NaLiRu2S6 (C2)

This crystal was modelled from LiRuO3 (C2/m) by replacing 50% of the Li by Na in an ordered pattern, then replacing O by S.

Method
r2SCAN: meta-GGA DFT (VASP), gave the structure
HSE06: hybrid DFT (VASP), at the r2SCAN geometry
PBEsol: plane-wave DFT (VASP), relaxed for itself

Computing times, on virtual CPUs of a shared AMD EPYC server
Method | k-points | One run
r2SCAN (VASP) | 6×6×5 | 3 min on 6 CPUs
PBEsol (VASP) | 6×6×5 | 3.2 min on 2 CPUs
revTPSS (VASP) | 6×6×5 | 7.3 min on 2 CPUs
HSE06 (VASP) | 3×3×3 | 6.3 min on 16 CPUs
One run is the wall time to compute the 10-atom cell from scratch, at fixed geometry with those k-points, plus any analysis of its bands, orbitals and charges, which differs between methods.

An atom moved by 0.9 Å as the cell relaxed, so its bonds may not be those that it was built with. A machine-learned potential finds that this structure, once disturbed, distorts and gains at least 24 meV per atom. The formation energy's elemental references include the S8 molecule. Optical values are for the mean permittivity over polarisations, from direct transitions, broadened by 0.1 eV or more, and lack excitons, local fields and phonons. They have a k-mesh of their own (8×8×8), which can leave them a few per cent off. The onset of absorption is not the band gap. In tests on known crystals, it was typically 23% too low in PBEsol and 8% too low in r2SCAN.

Structure
The crystal is monoclinic (C2). Its primitive cell in POSCAR format:
NaLiRu2S6
1.0
2.9024 -5.1434 0.103
2.9024 5.1434 0.103
-1.4004 0 6.1776
Na Li S Ru
1 1 6 2
Direct
0.7549 0.2451 0
0.0751 0.9249 0
0.3798 0.3385 0.2115
0.6615 0.6202 0.7885
0.0118 0.2743 0.6289
0.0309 0.6821 0.3691
0.7257 0.9882 0.3711
0.3179 0.9691 0.6309
0.6577 0.3423 0.5
0.3846 0.6154 0.5

Properties
Property | Method and value
Band gap (eV) | r2SCAN gives 0.51, HSE06 gives 1.27, PBEsol gives 0.27
Formation energy (eV/atom) | r2SCAN gives −0.615, PBEsol gives −0.546
Volume per atom (Å³) | r2SCAN gives 18.59, PBEsol gives 18.02
Onset of strong absorption (10 per μm), in eV | r2SCAN gives 1.24, PBEsol gives 1.04

In r2SCAN the gap is indirect; the valence edge is mainly Ru d and S p; the conduction edge is mainly Ru d and S p.

Stability
At 0 K, the machine-learned potential MACE-MPA-0 finds it unstable, with imaginary vibration at the zone centre (down to 50i cm⁻¹).